Relaxed structures: ZnSnAsSb

In ZnSnAsSb, every Zn atom was replaced by Mg, Cd or Hg. Each began in the structure of ZnSnAsSb, and the atoms and the lattice relaxed within its symmetry.

ZnSnAsSb (R3m), relaxed in r2SCAN (our DFT code):
{"group": "R3m", "cell": {"a": 4.283, "c": 21.379}, "sites": [["As", "3a", 0, 0, 0.3504], ["Sb", "3a", 0, 0, 0.8678], ["Sn", "3a", 0, 0, 0.4714], ["Zn", "3a", 0, 0, 0.9998]]}

ZnSnAsSb (R3m), relaxed in BEEF-vdW (VASP):
{"group": "R3m", "cell": {"a": 4.367, "c": 21.851}, "sites": [["As", "3a", 0, 0, 0.35], ["Sb", "3a", 0, 0, 0.8672], ["Sn", "3a", 0, 0, 0.4711], ["Zn", "3a", 0, 0, 0.0011]]}

ZnSnAsSb (R3m), relaxed in optB88-vdW (VASP):
{"group": "R3m", "cell": {"a": 4.329, "c": 21.581}, "sites": [["As", "3a", 0, 0, 0.3494], ["Sb", "3a", 0, 0, 0.8683], ["Sn", "3a", 0, 0, 0.4714], ["Zn", "3a", 0, 0, 0.0003]]}

ZnSnAsSb (R3m), relaxed in r2SCAN+D3(BJ) (our DFT code):
{"group": "R3m", "cell": {"a": 4.259, "c": 21.223}, "sites": [["As", "3a", 0, 0, 0.65], ["Sb", "3a", 0, 0, 0.1317], ["Sn", "3a", 0, 0, 0.5286], ["Zn", "3a", 0, 0, 0.0003]]}

ZnSnAsSb (R3m), relaxed in LDA (SIESTA):
{"group": "R3m", "cell": {"a": 4.232, "c": 21.021}, "sites": [["As", "3a", 0, 0, 0.6519], ["Sb", "3a", 0, 0, 0.1303], ["Sn", "3a", 0, 0, 0.5287], ["Zn", "3a", 0, 0, 0.9998]]}

MgSnAsSb (R3m), relaxed in PBEsol (our DFT code):
{"group": "R3m", "cell": {"a": 4.426, "c": 21.549}, "sites": [["As", "3a", 0, 0, 0.6478], ["Mg", "3a", 0, 0, 0.9984], ["Sb", "3a", 0, 0, 0.1356], ["Sn", "3a", 0, 0, 0.5288]]}

MgSnAsSb (R3m), relaxed in BEEF-vdW (VASP):
{"group": "R3m", "cell": {"a": 4.501, "c": 22.116}, "sites": [["As", "3a", 0, 0, 0.6471], ["Mg", "3a", 0, 0, 0.9987], ["Sb", "3a", 0, 0, 0.1358], ["Sn", "3a", 0, 0, 0.5289]]}

MgSnAsSb (R3m), relaxed in optB88-vdW (VASP):
{"group": "R3m", "cell": {"a": 4.466, "c": 21.858}, "sites": [["As", "3a", 0, 0, 0.6479], ["Mg", "3a", 0, 0, 0.9988], ["Sb", "3a", 0, 0, 0.1352], ["Sn", "3a", 0, 0, 0.5287]]}

MgSnAsSb (R3m), relaxed in r2SCAN+D3(BJ) (our DFT code):
{"group": "R3m", "cell": {"a": 4.409, "c": 21.628}, "sites": [["As", "3a", 0, 0, 0.6467], ["Mg", "3a", 0, 0, 0.9994], ["Sb", "3a", 0, 0, 0.1358], ["Sn", "3a", 0, 0, 0.5287]]}

MgSnAsSb (R3m), relaxed in LDA (SIESTA):
{"group": "R3m", "cell": {"a": 4.407, "c": 21.385}, "sites": [["As", "3a", 0, 0, 0.3512], ["Mg", "3a", 0, 0, 0.0019], ["Sb", "3a", 0, 0, 0.865], ["Sn", "3a", 0, 0, 0.4713]]}

CdSnAsSb (R3m), relaxed in PBEsol (our DFT code):
{"group": "R3m", "cell": {"a": 4.449, "c": 21.654}, "sites": [["As", "3a", 0, 0, 0.6469], ["Cd", "3a", 0, 0, 0.0002], ["Sb", "3a", 0, 0, 0.1357], ["Sn", "3a", 0, 0, 0.5277]]}

CdSnAsSb (R3m), relaxed in BEEF-vdW (VASP):
{"group": "R3m", "cell": {"a": 4.568, "c": 22.331}, "sites": [["As", "3a", 0, 0, 0.3542], ["Cd", "3a", 0, 0, 0.0003], ["Sb", "3a", 0, 0, 0.8629], ["Sn", "3a", 0, 0, 0.472]]}

CdSnAsSb (R3m), relaxed in optB88-vdW (VASP):
{"group": "R3m", "cell": {"a": 4.524, "c": 22.011}, "sites": [["As", "3a", 0, 0, 0.3532], ["Cd", "3a", 0, 0, 0], ["Sb", "3a", 0, 0, 0.8639], ["Sn", "3a", 0, 0, 0.4723]]}

CdSnAsSb (R3m), relaxed in r2SCAN+D3(BJ) (our DFT code):
{"group": "R3m", "cell": {"a": 4.452, "c": 21.731}, "sites": [["As", "3a", 0, 0, 0.6459], ["Cd", "3a", 0, 0, 0.0003], ["Sb", "3a", 0, 0, 0.1365], ["Sn", "3a", 0, 0, 0.5279]]}

CdSnAsSb (R3m), relaxed in LDA (SIESTA):
{"group": "R3m", "cell": {"a": 4.412, "c": 21.356}, "sites": [["As", "3a", 0, 0, 0.3515], ["Cd", "3a", 0, 0, 0.0004], ["Sb", "3a", 0, 0, 0.8653], ["Sn", "3a", 0, 0, 0.4722]]}

HgSnAsSb (R3m), relaxed in PBEsol (our DFT code):
{"group": "R3m", "cell": {"a": 4.459, "c": 21.681}, "sites": [["As", "3a", 0, 0, 0.6482], ["Hg", "3a", 0, 0, 0.9985], ["Sb", "3a", 0, 0, 0.1361], ["Sn", "3a", 0, 0, 0.5279]]}

HgSnAsSb (R3m), relaxed in BEEF-vdW (VASP):
{"group": "R3m", "cell": {"a": 4.594, "c": 22.47}, "sites": [["As", "3a", 0, 0, 0.6472], ["Hg", "3a", 0, 0, 0.9966], ["Sb", "3a", 0, 0, 0.1383], ["Sn", "3a", 0, 0, 0.5286]]}

HgSnAsSb (R3m), relaxed in optB88-vdW (VASP):
{"group": "R3m", "cell": {"a": 4.544, "c": 22.046}, "sites": [["As", "3a", 0, 0, 0.3517], ["Hg", "3a", 0, 0, 0.0024], ["Sb", "3a", 0, 0, 0.8632], ["Sn", "3a", 0, 0, 0.472]]}

HgSnAsSb (R3m), relaxed in r2SCAN+D3(BJ) (our DFT code):
{"group": "R3m", "cell": {"a": 4.463, "c": 21.744}, "sites": [["As", "3a", 0, 0, 0.3524], ["Hg", "3a", 0, 0, 0.0024], ["Sb", "3a", 0, 0, 0.8629], ["Sn", "3a", 0, 0, 0.4717]]}

HgSnAsSb (R3m), relaxed in LDA (SIESTA):
{"group": "R3m", "cell": {"a": 4.417, "c": 21.321}, "sites": [["As", "3a", 0, 0, 0.6496], ["Hg", "3a", 0, 0, 0.9985], ["Sb", "3a", 0, 0, 0.1348], ["Sn", "3a", 0, 0, 0.5277]]}

CdSnAsSb (R3m), held on the lattice of ZnSnAsSb, relaxed in r2SCAN (our DFT code):
{"group": "R3m", "cell": {"a": 4.283, "c": 21.379}, "sites": [["As", "3a", 0, 0, 0.3541], ["Cd", "3a", 0, 0, 0.9981], ["Sb", "3a", 0, 0, 0.8653], ["Sn", "3a", 0, 0, 0.4719]]}

CdSnAsSb (R3m), held on the lattice of ZnSnAsSb, relaxed in PBEsol (our DFT code):
{"group": "R3m", "cell": {"a": 4.258, "c": 21.185}, "sites": [["As", "3a", 0, 0, 0.3526], ["Cd", "3a", 0, 0, 0.9986], ["Sb", "3a", 0, 0, 0.8663], ["Sn", "3a", 0, 0, 0.4719]]}

CdSnAsSb (R3m), held on the lattice of ZnSnAsSb, relaxed in BEEF-vdW (VASP):
{"group": "R3m", "cell": {"a": 4.367, "c": 21.853}, "sites": [["As", "3a", 0, 0, 0.6459], ["Cd", "3a", 0, 0, 0.0016], ["Sb", "3a", 0, 0, 0.1349], ["Sn", "3a", 0, 0, 0.5282]]}

CdSnAsSb (R3m), held on the lattice of ZnSnAsSb, relaxed in optB88-vdW (VASP):
{"group": "R3m", "cell": {"a": 4.328, "c": 21.581}, "sites": [["As", "3a", 0, 0, 0.6469], ["Cd", "3a", 0, 0, 0.0015], ["Sb", "3a", 0, 0, 0.1342], ["Sn", "3a", 0, 0, 0.5281]]}

CdSnAsSb (R3m), held on the lattice of ZnSnAsSb, relaxed in r2SCAN+D3(BJ) (our DFT code):
{"group": "R3m", "cell": {"a": 4.259, "c": 21.223}, "sites": [["As", "3a", 0, 0, 0.3538], ["Cd", "3a", 0, 0, 0.9982], ["Sb", "3a", 0, 0, 0.8655], ["Sn", "3a", 0, 0, 0.4719]]}

CdSnAsSb (R3m), held on the lattice of ZnSnAsSb, relaxed in LDA (SIESTA):
{"group": "R3m", "cell": {"a": 4.232, "c": 21.021}, "sites": [["As", "3a", 0, 0, 0.3516], ["Cd", "3a", 0, 0, 0.9993], ["Sb", "3a", 0, 0, 0.8669], ["Sn", "3a", 0, 0, 0.4716]]}
